Relaxed structures: GaAlNP

Biaxial strain was applied to GaAlNP in the (010) plane. Positive strain is tensile. Indices refer to the conventional cell of the ordered crystal (Pmm2). On the tetragonal axes of the simpler crystal in which Al and Ga aren't told apart, (010) is of the type {100}. The atoms and the rest of the lattice relaxed, so that the only stress is the imposed one.

GaAlNP (Pmm2), -1% biaxial strain in the (010) plane, relaxed in PBE (Quantum ESPRESSO):
{"group": "Pmm2", "cell": {"a": 3.477, "b": 3.593, "c": 4.901}, "sites": [["Al", "1d", 0.5, 0.5, 0.5524], ["Ga", "1a", 0, 0, 0.9546], ["N", "1b", 0, 0.5, 0.7371], ["P", "1c", 0.5, 0, 0.2559]]}

GaAlNP (Pmm2), -0.5% biaxial strain in the (010) plane, relaxed in PBE (Quantum ESPRESSO):
{"group": "Pmm2", "cell": {"a": 3.494, "b": 3.581, "c": 4.925}, "sites": [["Al", "1d", 0.5, 0.5, 0.5525], ["Ga", "1a", 0, 0, 0.9557], ["N", "1b", 0, 0.5, 0.7368], ["P", "1c", 0.5, 0, 0.255]]}

GaAlNP (Pmm2), +0.5% biaxial strain in the (010) plane, relaxed in PBE (Quantum ESPRESSO):
{"group": "Pmm2", "cell": {"a": 3.529, "b": 3.559, "c": 4.975}, "sites": [["Al", "1d", 0.5, 0.5, 0.5527], ["Ga", "1a", 0, 0, 0.9576], ["N", "1b", 0, 0.5, 0.7363], ["P", "1c", 0.5, 0, 0.2535]]}

GaAlNP (Pmm2), +1% biaxial strain in the (010) plane, relaxed in PBE (Quantum ESPRESSO):
{"group": "Pmm2", "cell": {"a": 3.547, "b": 3.548, "c": 5.0}, "sites": [["Al", "1d", 0.5, 0.5, 0.5528], ["Ga", "1a", 0, 0, 0.9585], ["N", "1b", 0, 0.5, 0.7361], ["P", "1c", 0.5, 0, 0.2527]]}

GaAlNP (Pmm2), +1% biaxial strain in the (010) plane, other dimensions held, relaxed in PBE (Quantum ESPRESSO):
{"group": "Pmm2", "cell": {"a": 3.547, "b": 3.569, "c": 5.0}, "sites": [["Al", "1d", 0.5, 0.5, 0.5524], ["Ga", "1a", 0, 0, 0.9582], ["N", "1b", 0, 0.5, 0.7361], ["P", "1c", 0.5, 0, 0.2533]]}
